Relaxed structures: PdS

The crystal structure of PdS was changed from P42/m to rocksalt, wurtzite or NiAs type. The composition was held, and the atoms and the lattice relaxed within each structure's symmetry.

PdS (Fm-3m), relaxed in PBE (VASP):
{"group": "Fm-3m", "cell": {"a": 5.053}, "sites": [["Pd", "4a", 0, 0, 0], ["S", "4b", 0, 0, 0.5]]}

PdS (P63mc), unstable to distortion according to a learned potential, relaxed in PBE (VASP):
{"group": "P6_3mc", "cell": {"a": 3.622, "c": 6.881}, "sites": [["Pd", "2b", "1/3", "2/3", 0.0154], ["S", "2b", "1/3", "2/3", 0.3606]]}

PdS (P63mc), unstable to distortion according to a learned potential, relaxed in r2SCAN (VASP):
{"group": "P6_3mc", "cell": {"a": 3.577, "c": 6.882}, "sites": [["Pd", "2b", "1/3", "2/3", 0.0167], ["S", "2b", "1/3", "2/3", 0.3593]]}

PdS (P63/mmc), relaxed in PBE (VASP):
{"group": "P6_3/mmc", "cell": {"a": 3.636, "c": 5.757}, "sites": [["Pd", "2a", 0, 0, 0], ["S", "2c", "1/3", "2/3", 0.25]]}
